Relaxed structures: Si2CGe

A uniaxial stress strained Si2CGe along [11-20]. Positive strain is tensile. Indices refer to the conventional cell of the ordered crystal (P3m1). The atoms and the rest of the lattice relaxed, so that the only stress is the imposed one.

Si2CGe (P3m1), +0.8% uniaxial strain along [11-20], relaxed in PBEsol (VASP):
{"group": "Cm", "cell": {"a": 5.917, "b": 3.463, "c": 11.763, "beta": 90.02}, "sites": [["C", "2a", 0.3327, 0, 0.5228], ["C", "2a", 0.4985, 0.5, 0.7296], ["Ge", "2a", 0.1698, 0.5, 0.2767], ["Ge", "2a", 0.335, 0, 0.9849], ["Si", "2a", 0.1668, 0.5, 0.4792], ["Si", "2a", 0.3323, 0, 0.6839], ["Si", "2a", 0.3332, 0, 0.1838], ["Si", "2a", 0.4982, 0.5, 0.891]]}

Si2CGe (P3m1), +1.6% uniaxial strain along [11-20], relaxed in PBEsol (VASP):
{"group": "Cm", "cell": {"a": 5.895, "b": 3.491, "c": 11.753, "beta": 90.05}, "sites": [["C", "2a", 0.3322, 0, 0.5227], ["C", "2a", 0.4973, 0.5, 0.7296], ["Ge", "2a", 0.1725, 0.5, 0.2766], ["Ge", "2a", 0.3359, 0, 0.9847], ["Si", "2a", 0.167, 0.5, 0.4794], ["Si", "2a", 0.3315, 0, 0.6839], ["Si", "2a", 0.3334, 0, 0.184], ["Si", "2a", 0.4968, 0.5, 0.8911]]}

Si2CGe (P3m1), +2.4% uniaxial strain along [11-20], relaxed in PBEsol (VASP):
{"group": "Cm", "cell": {"a": 5.881, "b": 3.518, "c": 11.738, "beta": 90.04}, "sites": [["C", "2a", 0.332, 0, 0.5226], ["C", "2a", 0.4963, 0.5, 0.7296], ["Ge", "2a", 0.1749, 0.5, 0.2764], ["Ge", "2a", 0.3362, 0, 0.9846], ["Si", "2a", 0.1674, 0.5, 0.4795], ["Si", "2a", 0.3306, 0, 0.6839], ["Si", "2a", 0.334, 0, 0.1841], ["Si", "2a", 0.4952, 0.5, 0.8913]]}

Si2CGe (P3m1), +2.4% uniaxial strain along [11-20], other dimensions held, relaxed in PBEsol (VASP):
{"group": "Cm", "cell": {"a": 5.951, "b": 3.518, "c": 11.773, "beta": 90.0}, "sites": [["C", "2a", 0.3327, 0, 0.4772], ["C", "2a", 0.4977, 0.5, 0.2698], ["Ge", "2a", 0.1719, 0.5, 0.7247], ["Ge", "2a", 0.3354, 0, 0.0156], ["Si", "2a", 0.1669, 0.5, 0.5213], ["Si", "2a", 0.3313, 0, 0.3159], ["Si", "2a", 0.3337, 0, 0.8156], ["Si", "2a", 0.4971, 0.5, 0.1079]]}
